Crystal record: Li2MgCr3O8 (R-3m)

The starting structure is that of Li2MgMn3O8 (R-3m), with Mn replaced by Cr.

VASP relaxed the atoms and the lattice in PBE+U, with PBE PAW potentials (Li_sv, O, Mg, Cr_pv), a 520 eV cutoff, Gaussian smearing of 0.05 eV, U = 3.7 eV on Cr d and 5×5×5 k-points along the computed cell's own vectors. r2SCAN was run once at that geometry, with no U, from the same starting spins. Its potential for Cr has the 3p shell in the core. The spins are collinear and spin–orbit coupling is left out, so no moment has an orbital part. An atom's moment is the part within a sphere round it, so the atoms' moments needn't add up to the cell's. In a test, such moments on V to Ni lay typically 0.2 to 0.4 μB from measured ordered moments. In a test, a search of spin orders like the one below ended with antiparallel spins for three in four known antiferromagnets, and with parallel ones for seven in eight ferromagnets.

Computing times, on virtual CPUs of a shared Intel Xeon server
Method | k-points | Work | Runs | Total CPU time
PBE+U (VASP) | 5×5×5 | 1 cell of 14 atoms, relaxed | 5 | 2.4 h
r2SCAN (VASP) | 5×5×5 | 1 cell of 14 atoms, fixed geometry | 1 | 12 min
A total includes any relaxation, mostly from another method's geometry, and further runs for band edges, spin states, other properties or references, whose cells and meshes can differ.

The PBE+U formation energy is against the pure elements, each relaxed by the same method but with no U on Cr. It includes the fitted corrections of Wang et al. (2021) that the Materials Project uses: −0.687 eV for each O and −1.999 eV for each Cr. In a test on known compounds, such values lay typically 0.05 eV per atom from measured enthalpies, and over 0.18 in one case of ten. It doesn't show whether the crystal is stable against other compounds.

The crystal is trigonal, R-3m (No. 166, hexagonal axes), with a = 5.856 Å, c = 14.688 Å. These and the sites are of the conventional cell, and the computed one has 14 atoms.

Element | Site | Position | Spin moment in PBE+U (μB) | Spin moment in r2SCAN (μB)
Li | 6c | 0, 0, 0.1230 | 0.00 | 0.00
O | 6c | 0, 0, 0.2602 | 0.00 | 0.05
O | 18h | 0.1823, 0.3646, 0.0710 | −0.08 | −0.08
Mg | 3b | 0, 0, 1/2 | −0.01 | 0.00
Cr | 9e | 0, 1/2, 0 | 2.16 | 2.11

Property | Method and value
Net spin moment of the 14-atom cell | PBE+U gives 6.00 μB, r2SCAN gives 6.00 μB
Formation energy | PBE+U gives −2.296 eV/atom
Volume | PBE+U gives 10.39 Å³ per atom

In PBE+U the state given has parallel spins, and a gap at the computed k-points. Its spins started with sizes of 4 μB on Cr. The crystal was first relaxed from a start with parallel spins, and two other patterns of signs were then tried at that geometry. The first state is the one given. The nearest other had antiparallel spins that cancel, and lay within 1 meV per atom of Cr of it, above or below. So small a difference leaves the true order open. The relaxation kept the symmetry of the atoms and their starting spins. Any distortions of under 0.02 Å were then averaged out.